Computed properties of Sr2Sb2Te (I4/mmm)

The starting structure is a calculated one from the Alexandria database (agm002947407).

How was it computed?
Our DFT code relaxed the cell in r2SCAN, with our DFT code's soft PAW datasets, plane waves to 500 eV, Gaussian smearing of 0.1 eV. A copy was also relaxed with PBEsol (our DFT code) and the machine-learned potential SevenNet-0.

Computing times, on virtual CPUs of a shared AMD EPYC server
Method | k-points | One run
r2SCAN (our DFT code) | 8×8×8 | 36 s on 1 CPU
r2SCAN (VASP) | 8×8×8 | not given
PBEsol (our DFT code) | 8×8×8 | 24 s on 1 CPU
r2SCAN+SOC (our DFT code) | 8×8×8 | 47 s on 2 CPUs
v2-sregTM (VASP) | 8×8×8 | not given
HSE06 (VASP) | 8×8×8 | not given
SevenNet-0 | n/a | under 1 s on 1 CPU
One run is the wall time to compute the 5-atom cell from scratch, at fixed geometry with those k-points, plus any analysis of its bands, orbitals and charges, which differs between methods. HSE06 (VASP) takes its exact exchange from every second k-point along each axis.

The density of states is a broadened average over interpolated bands, and can be 20% or more from the value at the Fermi level itself.

Where are the atoms?
The crystal is tetragonal (I4/mmm). Its primitive cell in POSCAR format:
Sr2Sb2Te
1.0
0 -4.3345 0
-4.3345 0 0
2.1672 -2.1672 -8.9841
Sr Sb Te
2 2 1
Direct
0.3967 0.6033 0.2066
0.6033 0.3967 0.7934
0.75 0.75 0.5
0.25 0.25 0.5
0 0 0

What is known of its stability?
At 0 K, SevenNet-0 finds no imaginary vibration in a supercell of 80 atoms.

What does the calculation predict?
Formation energy (eV/atom): r2SCAN gives −1.204, PBEsol gives −1.037, SevenNet-0 gives −1.039
Volume per atom (Å³): r2SCAN gives 33.76, PBEsol gives 32.41, SevenNet-0 gives 34.74
Bulk modulus (GPa): SevenNet-0 gives 32
Density of states at E_F (states/eV per atom): r2SCAN gives 0.10, PBEsol gives 0.13

It has no band gap in r2SCAN, and the states at the Fermi level are mainly Sb p. With 11×11×11 k-points in place of 8×8×8, r2SCAN gives a density of states at E_F of 0.16 states/eV per atom.